K2SrSiO4 (I-42m)

K2SrSiO4 was built from Li2SrSiO4 (I-42m) by replacing Li by K.

Method
Structure relaxed by HSE06 in the program VASP. Also run on that structure: MGGAC (VASP). Relaxed separately: r2SCAN (VASP) and the machine-learned potential SevenNet-l3i5.

Computing times, on virtual CPUs of a shared Intel Xeon server
Method | k-points | One run
HSE06 (VASP) | 5×5×5 | not given
r2SCAN (VASP) | 7×7×7 | not given
MGGAC (VASP) | 7×7×7 | not given
SCAN (GPAW) | 7×7×7 | 6.6 min on 4 CPUs
B3LYP (Quantum ESPRESSO) | 4×4×4 | not given
HSE06+BSE (VASP) | 6×6×6 | not given
SevenNet-l3i5 | n/a | under 1 s on 1 CPU
One run is the wall time to compute the 8-atom cell from scratch, at fixed geometry with those k-points, plus any analysis of its bands, orbitals and charges, which differs between methods. Semilocal runs correct the energies, forces and stresses of HSE06 (VASP) for a coarse k-mesh, and a single run's time leaves them out. The time of a method with +BSE in its name includes its semilocal bands and screening, but not the run whose gap it borrows.

The cell's proportions changed by 35% as it relaxed. A machine-learned potential finds that this structure, once disturbed, distorts and gains at least 31 meV per atom. MGGAC is a meta-GGA whose exchange comes from a model hole and depends on the kinetic energy density alone.

Structure
Tetragonal, I-42m (No. 121), with a = 6.598 Å, c = 6.253 Å
K 4d (0, 1/2, 1/4)
O 8i (0.141, 0.141, 0.340)
Si 2b (0, 0, 1/2)
Sr 2a (0, 0, 0)

K has 4 O at 2.61 Å; Sr has 4 O at 2.50 Å; Si has 4 O at 1.65 Å.

Properties
Property | Method and value
Band gap (eV) | HSE06 gives 4.74, r2SCAN gives 3.80, MGGAC gives 4.18
Formation energy (eV/atom) | HSE06 gives −2.399, r2SCAN gives −2.549, SevenNet-l3i5 gives −2.315
Volume per atom (Å³) | HSE06 gives 17.01, r2SCAN gives 16.76, SevenNet-l3i5 gives 17.36
Harmonic-mean electron mass (m_e) | r2SCAN gives 0.487, MGGAC gives 0.510
Highest TO phonon at Γ (cm⁻¹) | SevenNet-l3i5 gives 838

In HSE06 the gap is indirect; the conduction edge is mainly O s, K s and Sr s. Excitons were added by the Bethe-Salpeter equation (HSE06+BSE, in VASP), on PBEsol bands moved rigidly to the gap of HSE06. In tests, such excitons' binding energies lay up to 35% above those of published calculations. The ions are held still. In a polar crystal their screening weakens the real binding, at times severalfold if it is well under 1 eV. The equation's k-mesh and limited bands can put its refractive index 5% off, or 10% near the absorption edge. HSE06's gap is often 1 to 3 eV too narrow in a wide-gap crystal, and about 1 eV in a thin film, which puts the excitons too low by as much, and an index up to 15% too high. In HSE06+BSE, the lowest direct exciton's binding energy is 0.82 eV and the mean refractive index at 589 nm is 1.76. The binding energy counts from the smallest direct gap, and that exciton is dark or weak.

Stability
At 0 K, PBEsol in the program Quantum ESPRESSO finds a vibration that is very soft or unstable.